Crystal record: Ca2AsSb2 (Immm)

Ca2AsSb2 was derived from Ba2BiSb2 (Immm) by replacing Ba by Ca, then replacing Bi by As.

Method
r2SCAN: meta-GGA DFT, gave the structure
PBEsol: plane-wave DFT, relaxed for itself
MACE-MPA-0: machine-learned potential, relaxed for itself

Computing times, on virtual CPUs of a shared AMD EPYC server
Method | k-points | One run
r2SCAN | 10×10×10 | 91 s on 1 CPU
PBEsol | 10×10×10 | 56 s on 1 CPU
r2SCAN+SOC | 10×10×10 | 92 s on 2 CPUs
HSE06 | 8×8×8 | 41 s on 8 CPUs
MACE-MPA-0 | n/a | under 1 s on 1 CPU
One run is the wall time to compute the 5-atom cell from scratch, at fixed geometry with those k-points, plus any analysis of its bands, orbitals and charges, which differs between methods.

The density of states is a broadened average over interpolated bands, and can be 20% or more from the value at the Fermi level itself.

Properties
Property | r2SCAN | PBEsol | MACE-MPA-0
Formation energy (eV/atom) | −0.875 | −0.791 | −0.742
Volume per atom (Å³) | 27.25 | 26.28 | 27.34
Bulk modulus (GPa) | n/a | 51 | 46
Density of states at E_F (states/eV per atom) | 0.25 | 0.28 | n/a
Highest phonon at Γ (cm⁻¹) | 216 | 220 | 173

It has no band gap in r2SCAN, and the states at the Fermi level are mainly Sb p. It has none in HSE06 either.

Stability
At 0 K, r2SCAN finds no imaginary vibration at the zone centre, though MACE-MPA-0 finds it unstable, with imaginary vibration in a supercell of 40 atoms (down to 38i cm⁻¹).

Structure
The crystal is orthorhombic (Immm). Its primitive cell in POSCAR format:
Ca2AsSb2
1.0
4.4764 -3.9431 -1.9299
4.4764 3.9431 1.9299
-4.4764 -3.9431 1.9299
Sb Ca As
2 2 1
Direct
0.288 0 0.288
0.712 0 0.712
0.2617 0.2617 0
0.7383 0.7383 0
0 0.5 0.5